Tetragonal Hf2Ti2GeSi from first principles

This crystal was derived from Zr2Ti2GeSi (P4mm) by replacing Zr by Hf.

We optimised the atoms and lattice with plane-wave r2SCAN in our DFT code, keeping the symmetry. For comparison we relaxed it with the hybrid HSE06 (our DFT code), PBEsol (our DFT code) and the machine-learned potential MACE-MPA-0.

Computing times, on virtual CPUs of a shared AMD EPYC server
Method | k-points | One run
r2SCAN (our DFT code) | 9×9×5 | 48 s on 1 CPU
PBEsol (our DFT code) | 9×9×5 | 41 s on 1 CPU
rSCAN (GPAW) | 9×9×5 | not given
HSE06 (our DFT code) | 7×7×4 | 83 s on 2 CPUs
MACE-MPA-0 | n/a | under 1 s on 1 CPU
PBEsol+DMFT (w2dynamics) | 12×12×6 | not given
One run is the wall time to compute the 6-atom cell from scratch, at fixed geometry with those k-points, plus any analysis of its bands, orbitals and charges, which differs between methods. DMFT's k-points and times are for primitive cells, which can have fewer atoms, and one run covers its bands and all the iterations of its loop.

HSE06 tends to make a metal's bands too wide and its moments too large, so a GGA is often nearer to measurement. The density of states is a broadened average over interpolated bands, and can be 20% or more from the value at the Fermi level itself.

Formation energy (eV/atom): r2SCAN gives −0.762, HSE06 gives −0.767, PBEsol gives −0.770, MACE-MPA-0 gives −0.730
Volume per atom (Å³): r2SCAN gives 17.38, HSE06 gives 17.42, PBEsol gives 16.98, MACE-MPA-0 gives 17.34
Bulk modulus (GPa): HSE06 gives 145, PBEsol gives 146, MACE-MPA-0 gives 150
Density of states at E_F (states/eV per atom): r2SCAN gives 0.77, HSE06 gives 0.64, PBEsol gives 0.80
Shear modulus (GPa): HSE06 gives 80, PBEsol gives 72, MACE-MPA-0 gives 72
Highest phonon at Γ (cm⁻¹): r2SCAN gives 355, HSE06 gives 364, PBEsol gives 356, MACE-MPA-0 gives 312

It has no band gap in r2SCAN, and the states at the Fermi level are mainly Ti d and Hf d. It has none in HSE06 either. The hybrid M06-SX in the program VASP has no result, as it failed a test of convergence. Dynamical mean-field theory (PBEsol+DMFT in w2dynamics; U = 3.7 eV and J = 0.57 eV on Ti d) describes the paramagnet at 600 K. Such results depend on U and J. The paramagnet is a Fermi liquid. It has a mass enhancement of 1.2 and no large unscreened d moment.

At 0 K, r2SCAN finds no imaginary vibration at the zone centre.

The crystal is tetragonal (P4mm). Its primitive cell in extended XYZ format, in Å:
6
Lattice="-3.7792 0 0 0 -3.7792 0 0 0 7.3011" pbc="T T T"
Si -1.89 -1.89 6.614
Ti -1.89 0 4.742
Ti 0 -1.89 4.742
Ge 0 0 2.807
Hf 0 0 7.3
Hf -1.89 -1.89 2.074